Relaxed structures: Ru2RhNiAl4

In Ru2RhNiAl4, a fraction x of the Ni atoms was replaced by Co. Every composition used one cell of 16 atoms with 2 of these sites, and the atoms and the lattice relaxed.

Ru2RhNiAl4 (Cmmm), relaxed in PBEsol (VASP):
{"group": "Cmmm", "cell": {"a": 5.934, "b": 11.659, "c": 2.976}, "sites": [["Al", "8p", 0.249, 0.1272, 0], ["Ni", "2d", 0, 0, 0.5], ["Rh", "2c", 0, 0.5, 0.5], ["Ru", "4j", 0, 0.2467, 0.5]]}

Ru2RhCoAl4 (Cmmm), relaxed in PBEsol (VASP):
{"group": "Cmmm", "cell": {"a": 5.88, "b": 11.767, "c": 2.944}, "sites": [["Al", "8p", 0.2429, 0.1242, 0], ["Co", "2d", 0, 0, 0.5], ["Rh", "2c", 0, 0.5, 0.5], ["Ru", "4j", 0, 0.2504, 0.5]]}
